Crystal record: Nb3TeS5 (P31m)

This crystal was built from ZrTe2 (P-3m1) by replacing 83.3% of the Te by S in an ordered pattern, then replacing Zr by Nb.

How was it computed?
We optimised the atoms and lattice with plane-wave r2SCAN+D3(BJ) in VASP, keeping the symmetry. We then ran the hybrid HSE06+D3(BJ) (VASP) on the result. For comparison we relaxed it with rev-vdW-DF2 (VASP).

Computing times, on virtual CPUs of a shared Intel Xeon server
Method | k-points | One run
r2SCAN+D3(BJ) (VASP) | 5×6×6 | not given
r2SCAN+D3(BJ) (GPAW) | 5×6×6 | 3.3 min on 4 CPUs
rev-vdW-DF2 (VASP) | 5×6×6 | not given
mTASK (VASP) | 5×6×6 | not given
HSE06+D3(BJ) (VASP) | 6×6×6 | not given
PBEsol+DMFT (w2dynamics) | 6×6×6 | not given
One run is the wall time to compute the 9-atom cell from scratch, at fixed geometry with those k-points, plus any analysis of its bands, orbitals and charges, which differs between methods. HSE06+D3(BJ) (VASP) takes its exact exchange from every second k-point along each axis. DMFT's k-points and times are for primitive cells, which can have fewer atoms, and one run covers its bands and all the iterations of its loop.

The formation energy's elemental references include the S8 molecule. HSE06+D3(BJ) tends to make a metal's bands too wide and its moments too large, so a GGA is often nearer to measurement. The density of states is a broadened average over interpolated bands, and can be 20% or more from the value at the Fermi level itself.

Where are the atoms?
The crystal is trigonal (P31m). Its primitive cell in POSCAR format:
Nb3TeS5
1.0
0 0 -6.1624
5.1141 2.9526 0
0 -5.9053 0
Nb S Te
3 5 1
Direct
0.9911 0.0064 0.0064
0.9911 0.327 0.6667
0.9911 0.6667 0.327
0.7482 0.9975 0.6667
0.7482 0.3359 0.3359
0.7482 0.6667 0.9975
0.2383 0.3333 0
0.2383 0 0.3333
0.3055 0.6667 0.6667

What does the calculation predict?
Formation energy (eV/atom): r2SCAN+D3(BJ) gives −1.106, rev-vdW-DF2 gives −1.050
Volume per atom (Å³): r2SCAN+D3(BJ) gives 20.68, rev-vdW-DF2 gives 20.35
Density of states at E_F (states/eV per atom): r2SCAN+D3(BJ) gives 0.60, HSE06+D3(BJ) gives 0.43, rev-vdW-DF2 gives 0.59
Highest phonon at Γ (cm⁻¹): rev-vdW-DF2 gives 378

It has no band gap in r2SCAN+D3(BJ), and the states at the Fermi level are mainly Nb d. It has none in HSE06+D3(BJ) either. The tight-binding model GFN1-xTB disagrees on the volume per atom, giving 16.55 Å³. Dynamical mean-field theory (PBEsol+DMFT in w2dynamics; U = 3 eV and J = 0.48 eV on Nb d; a static U of 3 eV on S p and 2 eV on Te p) describes the paramagnet at 600 K. Such results depend on U and J, and some true Mott insulators stay metals. The paramagnet is a Fermi liquid. It has a mass enhancement of 1.1 and no large unscreened d moment.

What is known of its stability?
At 0 K, rev-vdW-DF2 finds no imaginary vibration at the zone centre.